Relaxed structures: Ti3Ni2Zn

In Ti3Ni2Zn, a fraction x of the Ti atoms was replaced by Hf. Every composition used one cell of 12 atoms with 6 of these sites, and the atoms and the lattice relaxed.

Ti3Ni2Zn (P4/mmm), relaxed in r2SCAN (VASP) (doubtful: the k-mesh, or the interpolation on it, may be too coarse):
{"group": "P4/mmm", "cell": {"a": 3.052, "c": 9.012}, "sites": [["Ni", "2h", 0.5, 0.5, 0.1612], ["Ti", "1a", 0, 0, 0], ["Ti", "2g", 0, 0, 0.3188], ["Zn", "1d", 0.5, 0.5, 0.5]]}

Ti3Ni2Zn (P4/mmm), relaxed in PBEsol (VASP) (doubtful: the k-mesh, or the interpolation on it, may be too coarse):
{"group": "P4/mmm", "cell": {"a": 3.033, "c": 8.92}, "sites": [["Ni", "2h", 0.5, 0.5, 0.1612], ["Ti", "1a", 0, 0, 0], ["Ti", "2g", 0, 0, 0.3184], ["Zn", "1d", 0.5, 0.5, 0.5]]}

HfTi5Ni4Zn2 (I4/mmm), unstable to distortion according to a learned potential, relaxed in PBEsol (VASP):
{"group": "I4/mmm", "cell": {"a": 4.256, "c": 18.664}, "sites": [["Hf", "2a", 0, 0, 0], ["Ni", "8g", 0, 0.5, 0.092], ["Ti", "2b", 0, 0, 0.5], ["Ti", "4e", 0, 0, 0.1636], ["Ti", "4e", 0, 0, 0.3384], ["Zn", "4d", 0, 0.5, 0.25]]}

Hf3Ti3Ni4Zn2 (I4/mmm), unstable to distortion according to a learned potential, relaxed in PBEsol (VASP):
{"group": "I4/mmm", "cell": {"a": 4.356, "c": 18.851}, "sites": [["Hf", "2a", 0, 0, 0], ["Hf", "4e", 0, 0, 0.3401], ["Ni", "8g", 0, 0.5, 0.0811], ["Ti", "2b", 0, 0, 0.5], ["Ti", "4e", 0, 0, 0.1595], ["Zn", "4d", 0, 0.5, 0.25]]}

Hf5TiNi4Zn2 (I4/mmm), unstable to distortion according to a learned potential, relaxed in PBEsol (VASP):
{"group": "I4/mmm", "cell": {"a": 4.422, "c": 19.219}, "sites": [["Hf", "2b", 0, 0, 0.5], ["Hf", "4e", 0, 0, 0.1562], ["Hf", "4e", 0, 0, 0.3401], ["Ni", "8g", 0, 0.5, 0.0763], ["Ti", "2a", 0, 0, 0], ["Zn", "4d", 0, 0.5, 0.25]]}

Hf3Ni2Zn (P4/mmm), relaxed in r2SCAN (VASP):
{"group": "P4/mmm", "cell": {"a": 3.182, "c": 9.681}, "sites": [["Hf", "1a", 0, 0, 0], ["Hf", "2g", 0, 0, 0.3215], ["Ni", "2h", 0.5, 0.5, 0.1647], ["Zn", "1d", 0.5, 0.5, 0.5]]}

Hf3Ni2Zn (P4/mmm), relaxed in PBEsol (VASP):
{"group": "P4/mmm", "cell": {"a": 3.162, "c": 9.614}, "sites": [["Hf", "1a", 0, 0, 0], ["Hf", "2g", 0, 0, 0.3212], ["Ni", "2h", 0.5, 0.5, 0.1638], ["Zn", "1d", 0.5, 0.5, 0.5]]}
